Relaxed structures: Sn2GeMgO4

A uniaxial stress strained a sheet of Sn2GeMgO4 along a shortest lattice vector. Positive strain is tensile. The atoms and the rest of the lattice relaxed, so that the only stress is the imposed one.

A sheet of Sn2GeMgO4, relaxed in r2SCAN+rVV10:
8
Lattice="3.9851 0 0 0 6.9776 0 0 0 15.3978" pbc="T T F"
Sn 1.993 1.837 6.503
Ge 1.993 5.171 6.665
O 0 5.111 7.444
O 0 1.839 7.545
O 1.993 6.88 7.756
O 1.993 3.576 7.852
Mg 0 6.94 8.056
Sn 0 3.534 8.848

A sheet of Sn2GeMgO4, -0.8% uniaxial strain along a shortest lattice vector, relaxed in PBEsol:
8
Lattice="3.9728 0 0 0 7.12 0 0 0 15.3978" pbc="T T F"
Sn 1.986 1.898 6.517
Ge 1.986 5.252 6.664
O 0 5.215 7.47
O 0 1.874 7.582
O 1.986 7.026 7.686
O 1.986 3.646 7.87
Mg 0 7.081 8.002
Sn 0 3.608 8.877

A sheet of Sn2GeMgO4, -0.8% uniaxial strain along a shortest lattice vector, relaxed in r2SCAN+rVV10:
8
Lattice="3.9532 0 0 0 7.0321 0 0 0 15.3978" pbc="T T F"
Sn 1.977 1.854 6.502
Ge 1.977 5.208 6.662
O 0 5.155 7.463
O 0 1.85 7.562
O 1.977 6.936 7.731
O 1.977 3.601 7.843
Mg 0 6.995 8.05
Sn 0 3.561 8.855

A sheet of Sn2GeMgO4, +0.8% uniaxial strain along a shortest lattice vector, relaxed in PBEsol:
8
Lattice="4.0369 0 0 0 7.0082 0 0 0 15.3978" pbc="T T F"
Sn 2.018 1.859 6.521
Ge 2.018 5.178 6.668
O 0 5.125 7.427
O 0 1.851 7.547
O 2.018 6.911 7.743
O 2.018 3.594 7.886
Mg 0 6.967 8.018
Sn 0 3.556 8.86

A sheet of Sn2GeMgO4, +0.8% uniaxial strain along a shortest lattice vector, relaxed in r2SCAN+rVV10:
8
Lattice="4.017 0 0 0 6.9288 0 0 0 15.3978" pbc="T T F"
Sn 2.008 1.821 6.504
Ge 2.008 5.138 6.669
O 0 5.073 7.428
O 0 1.829 7.528
O 2.008 6.831 7.776
O 2.008 3.552 7.861
Mg 0 6.891 8.06
Sn 0 3.509 8.842

A sheet of Sn2GeMgO4, +1.6% uniaxial strain along a shortest lattice vector, relaxed in PBEsol:
8
Lattice="4.0689 0 0 0 6.9609 0 0 0 15.3978" pbc="T T F"
Sn 2.034 1.843 6.522
Ge 2.034 5.147 6.672
O 0 5.088 7.41
O 0 1.841 7.53
O 2.034 6.863 7.765
O 2.034 3.571 7.894
Mg 0 6.919 8.023
Sn 0 3.532 8.852

A sheet of Sn2GeMgO4, +1.6% uniaxial strain along a shortest lattice vector, relaxed in r2SCAN+rVV10:
8
Lattice="4.0488 0 0 0 6.8845 0 0 0 15.3978" pbc="T T F"
Sn 2.024 1.807 6.505
Ge 2.024 5.107 6.673
O 0 5.038 7.416
O 0 1.82 7.512
O 2.024 6.787 7.794
O 2.024 3.531 7.87
Mg 0 6.847 8.063
Sn 0 3.486 8.836

A sheet of Sn2GeMgO4, +1.6% uniaxial strain along a shortest lattice vector, other dimensions held, relaxed in PBEsol:
8
Lattice="4.0689 0 0 0 7.0618 0 0 0 15.3978" pbc="T T F"
Sn 2.034 1.878 6.532
Ge 2.034 5.215 6.679
O 0 5.166 7.438
O 0 1.863 7.55
O 2.034 6.964 7.73
O 2.034 3.621 7.889
Mg 0 7.021 7.995
Sn 0 3.581 8.855

A sheet of Sn2GeMgO4, +1.6% uniaxial strain along a shortest lattice vector, other dimensions held, relaxed in r2SCAN+rVV10:
8
Lattice="4.0488 0 0 0 6.9778 0 0 0 15.3978" pbc="T T F"
Sn 2.024 1.839 6.516
Ge 2.024 5.17 6.677
O 0 5.109 7.438
O 0 1.841 7.533
O 2.024 6.879 7.764
O 2.024 3.578 7.863
Mg 0 6.94 8.038
Sn 0 3.534 8.839
